Crystal record: Ti4CoCu3 (I4mm)

The starting structure is that of TiCu (P4/nmm), with 1/4 of the Cu replaced by Co in one ordered arrangement.

How was it computed?
Structure relaxed by r2SCAN in our DFT code. Relaxed separately: the hybrid HSE06 (our DFT code), PBEsol (our DFT code) and the machine-learned potential SevenNet-l3i5.

Computing times, on virtual CPUs of a shared Intel Xeon server
Method | k-points | One run
r2SCAN (our DFT code) | 9×9×9 | 2.6 min on 1 CPU
r2SCAN (VASP) | 9×9×9 | not given
PBEsol (our DFT code) | 9×9×9 | 1.9 min on 1 CPU
MGGAC (VASP) | 9×9×9 | not given
r2SCAN (our DFT code, second run) | 9×9×9 | 2.4 min on 1 CPU
HSE06 (our DFT code) | 7×7×7 | 1.9 min on 6 CPUs
SevenNet-l3i5 | n/a | under 1 s on 1 CPU
One run is the wall time to compute the 8-atom cell from scratch, at fixed geometry with those k-points, plus any analysis of its bands, orbitals and charges, which differs between methods.

The properties listed below are for a state with no moment on Co. HSE06 tends to make a metal's bands too wide and its moments too large, so a GGA is often nearer to measurement. The density of states is a broadened average over interpolated bands, and can be 20% or more from the value at the Fermi level itself.

Where are the atoms?
{"space_group": "I4mm (No. 107)", "abc_angstrom": [4.311, 4.311, 11.918], "angles": [90, 90, 90], "sites": [["Ti", "4b", 0, 0.5, 0.0773], ["Ti", "2a", 0, 0, 0.9254], ["Ti", "2a", 0, 0, 0.4295], ["Co", "2a", 0, 0, 0.6832], ["Cu", "4b", 0, 0.5, 0.3041], ["Cu", "2a", 0, 0, 0.1991]]}

What is known of its stability?
At 0 K, SevenNet-l3i5 finds no imaginary vibration in a supercell of 64 atoms.

What does the calculation predict?
Formation energy (eV/atom): r2SCAN gives −0.104, HSE06 gives −0.027, PBEsol gives −0.147, SevenNet-l3i5 gives −0.190
Volume per atom (Å³): r2SCAN gives 13.84, HSE06 gives 13.94, PBEsol gives 13.56, SevenNet-l3i5 gives 14.11
Bulk modulus (GPa): SevenNet-l3i5 gives 146
Density of states at E_F (states/eV per atom): r2SCAN gives 0.79, HSE06 gives 0.53, PBEsol gives 0.84

It has no band gap in r2SCAN. It has none in HSE06 either.